Relaxed structures: FePt2

Films of FePt2 were cut with (001) or (101) faces. Each has the bulk's composition, and bare surfaces. Indices refer to the conventional cell of the ordered crystal (I41/amd). On the cubic axes of the simpler crystal in which Fe and Pt aren't told apart, (001) is of the type {100} and (101) is of the type {610}. The in-plane lattice was held at the bulk's, and all atoms relaxed.

FePt2 (I41/amd), spin-polarized, relaxed in r2SCAN:
{"group": "I4_1/amd", "origin": 2, "cell": {"a": 3.86, "c": 23.27}, "sites": [["Fe", "8e", 0, 0.25, 0.2909], ["Pt", "8e", 0, 0.25, 0.1237], ["Pt", "8e", 0, 0.25, 0.7904]]}

The (001) surface of FePt2 (I41/amd), 11.5 Å film, spin-polarized, relaxed in r2SCAN:
12
Lattice="3.8596 0 0 0 3.8596 0 0 0 22.647" pbc="T T F"
Pt 1.93 0 6.483
Fe 0 1.93 6.494
Pt 0 0 8.425
Pt 1.93 1.93 8.394
Pt 1.93 0 10.385
Fe 0 1.93 10.377
Pt 0 0 12.262
Fe 1.93 1.93 12.27
Pt 1.93 0 14.222
Pt 0 1.93 14.253
Pt 0 0 16.165
Fe 1.93 1.93 16.153

The (101) surface of FePt2 (I41/amd), 7.6 Å film, spin-polarized, relaxed in r2SCAN:
24
Lattice="3.8596 0 0 -1.9298 11.7935 0 0 0 20.2488" pbc="T T F"
Pt 0 3.26 6.828
Pt 1.93 5.364 6.913
Pt 0 7.332 7.168
Fe 1.93 9.112 7.455
Pt 0 11.035 7.659
Fe 0 1.002 7.871
Fe 1.93 3.215 8.454
Pt 0 5.079 8.78
Fe 1.93 7.064 8.929
Pt 0 8.889 9.341
Pt 1.93 10.855 9.563
Pt 1.93 1.024 9.782
Pt 0 2.801 10.467
Pt 1.93 4.763 10.686
Pt 0 6.729 10.907
Fe 1.93 8.555 11.32
Pt 0 10.539 11.469
Fe 0 0.61 11.794
Fe 1.93 2.823 12.378
Pt 0 4.584 12.589
Fe 1.93 6.506 12.794
Pt 0 8.286 13.081
Pt 1.93 10.255 13.336
Pt 1.93 0.565 13.421

The (101) surface of FePt2 (I41/amd), 7.6 Å film, spin-polarized, relaxed in PBEsol:
24
Lattice="3.8282 0 0 -1.9141 11.6419 0 0 0 20.2488" pbc="T T F"
Pt 0 3.308 6.76
Pt 1.914 5.308 6.908
Pt 0 7.259 7.193
Fe 1.914 9.032 7.531
Pt 0 10.967 7.735
Fe 0 1.194 8.043
Fe 1.914 3.114 8.396
Pt 0 5.043 8.76
Fe 1.914 6.977 8.948
Pt 0 8.784 9.342
Pt 1.914 10.726 9.605
Pt 1.914 0.993 9.923
Pt 0 2.783 10.326
Pt 1.914 4.692 10.644
Pt 0 6.634 10.906
Fe 1.914 8.441 11.301
Pt 0 10.374 11.489
Fe 0 0.662 11.853
Fe 1.914 2.582 12.205
Pt 0 4.451 12.513
Fe 1.914 6.386 12.717
Pt 0 8.159 13.056
Pt 1.914 10.109 13.34
Pt 1.914 0.467 13.489
